Relaxed structures: TiCo6Ge6

A uniaxial stress strained TiCo6Ge6 along [0001]. Positive strain is tensile. The atoms and the rest of the lattice relaxed, so that the only stress is the imposed one.

TiCo6Ge6 (P6/mmm), relaxed in vdW-DF (SIESTA):
{"group": "P6/mmm", "cell": {"a": 5.151, "c": 7.848}, "sites": [["Co", "6i", 0, 0.5, 0.249], ["Ge", "2c", "1/3", "2/3", 0], ["Ge", "2d", "1/3", "2/3", 0.5], ["Ge", "2e", 0, 0, 0.3321], ["Ti", "1a", 0, 0, 0]]}

TiCo6Ge6 (P6/mmm), -0.75% uniaxial strain along [0001], relaxed in r2SCAN (VASP):
{"group": "P6/mmm", "cell": {"a": 4.999, "c": 7.545}, "sites": [["Co", "6i", 0, 0.5, 0.2493], ["Ge", "2c", "1/3", "2/3", 0], ["Ge", "2d", "1/3", "2/3", 0.5], ["Ge", "2e", 0, 0, 0.3332], ["Ti", "1a", 0, 0, 0]]}

TiCo6Ge6 (P6/mmm), -0.75% uniaxial strain along [0001], relaxed in PBEsol (Quantum ESPRESSO):
{"group": "P6/mmm", "cell": {"a": 4.965, "c": 7.562}, "sites": [["Co", "6i", 0, 0.5, 0.2487], ["Ge", "2c", "1/3", "2/3", 0], ["Ge", "2d", "1/3", "2/3", 0.5], ["Ge", "2e", 0, 0, 0.3337], ["Ti", "1a", 0, 0, 0]]}

TiCo6Ge6 (P6/mmm), -0.75% uniaxial strain along [0001], relaxed in vdW-DF (SIESTA):
{"group": "P6/mmm", "cell": {"a": 5.163, "c": 7.79}, "sites": [["Co", "6i", 0, 0.5, 0.2488], ["Ge", "2c", "1/3", "2/3", 0], ["Ge", "2d", "1/3", "2/3", 0.5], ["Ge", "2e", 0, 0, 0.3324], ["Ti", "1a", 0, 0, 0]]}

TiCo6Ge6 (P6/mmm), -1.5% uniaxial strain along [0001], relaxed in r2SCAN (VASP):
{"group": "P6/mmm", "cell": {"a": 5.011, "c": 7.488}, "sites": [["Co", "6i", 0, 0.5, 0.2493], ["Ge", "2c", "1/3", "2/3", 0], ["Ge", "2d", "1/3", "2/3", 0.5], ["Ge", "2e", 0, 0, 0.3334], ["Ti", "1a", 0, 0, 0]]}

TiCo6Ge6 (P6/mmm), -1.5% uniaxial strain along [0001], relaxed in PBEsol (Quantum ESPRESSO):
{"group": "P6/mmm", "cell": {"a": 4.977, "c": 7.505}, "sites": [["Co", "6i", 0, 0.5, 0.2488], ["Ge", "2c", "1/3", "2/3", 0], ["Ge", "2d", "1/3", "2/3", 0.5], ["Ge", "2e", 0, 0, 0.3339], ["Ti", "1a", 0, 0, 0]]}

TiCo6Ge6 (P6/mmm), -1.5% uniaxial strain along [0001], relaxed in vdW-DF (SIESTA):
{"group": "P6/mmm", "cell": {"a": 5.175, "c": 7.731}, "sites": [["Co", "6i", 0, 0.5, 0.2486], ["Ge", "2c", "1/3", "2/3", 0], ["Ge", "2d", "1/3", "2/3", 0.5], ["Ge", "2e", 0, 0, 0.3324], ["Ti", "1a", 0, 0, 0]]}

TiCo6Ge6 (P6/mmm), -2.25% uniaxial strain along [0001], relaxed in r2SCAN (VASP):
{"group": "P6/mmm", "cell": {"a": 5.024, "c": 7.431}, "sites": [["Co", "6i", 0, 0.5, 0.2493], ["Ge", "2c", "1/3", "2/3", 0], ["Ge", "2d", "1/3", "2/3", 0.5], ["Ge", "2e", 0, 0, 0.3336], ["Ti", "1a", 0, 0, 0]]}

TiCo6Ge6 (P6/mmm), -2.25% uniaxial strain along [0001], relaxed in PBEsol (Quantum ESPRESSO):
{"group": "P6/mmm", "cell": {"a": 4.989, "c": 7.448}, "sites": [["Co", "6i", 0, 0.5, 0.2488], ["Ge", "2c", "1/3", "2/3", 0], ["Ge", "2d", "1/3", "2/3", 0.5], ["Ge", "2e", 0, 0, 0.334], ["Ti", "1a", 0, 0, 0]]}

TiCo6Ge6 (P6/mmm), -2.25% uniaxial strain along [0001], relaxed in vdW-DF (SIESTA):
{"group": "P6/mmm", "cell": {"a": 5.186, "c": 7.672}, "sites": [["Co", "6i", 0, 0.5, 0.2488], ["Ge", "2c", "1/3", "2/3", 0], ["Ge", "2d", "1/3", "2/3", 0.5], ["Ge", "2e", 0, 0, 0.3329], ["Ti", "1a", 0, 0, 0]]}

TiCo6Ge6 (P6/mmm), -2.25% uniaxial strain along [0001], other dimensions held, relaxed in r2SCAN (VASP):
{"group": "P6/mmm", "cell": {"a": 4.987, "c": 7.431}, "sites": [["Co", "6i", 0, 0.5, 0.2493], ["Ge", "2c", "1/3", "2/3", 0], ["Ge", "2d", "1/3", "2/3", 0.5], ["Ge", "2e", 0, 0, 0.3337], ["Ti", "1a", 0, 0, 0]]}

TiCo6Ge6 (P6/mmm), -2.25% uniaxial strain along [0001], other dimensions held, relaxed in PBEsol (Quantum ESPRESSO):
{"group": "P6/mmm", "cell": {"a": 4.954, "c": 7.448}, "sites": [["Co", "6i", 0, 0.5, 0.2487], ["Ge", "2c", "1/3", "2/3", 0], ["Ge", "2d", "1/3", "2/3", 0.5], ["Ge", "2e", 0, 0, 0.3341], ["Ti", "1a", 0, 0, 0]]}

TiCo6Ge6 (P6/mmm), -2.25% uniaxial strain along [0001], other dimensions held, relaxed in vdW-DF (SIESTA):
{"group": "P6/mmm", "cell": {"a": 5.151, "c": 7.672}, "sites": [["Co", "6i", 0, 0.5, 0.249], ["Ge", "2c", "1/3", "2/3", 0], ["Ge", "2d", "1/3", "2/3", 0.5], ["Ge", "2e", 0, 0, 0.3333], ["Ti", "1a", 0, 0, 0]]}
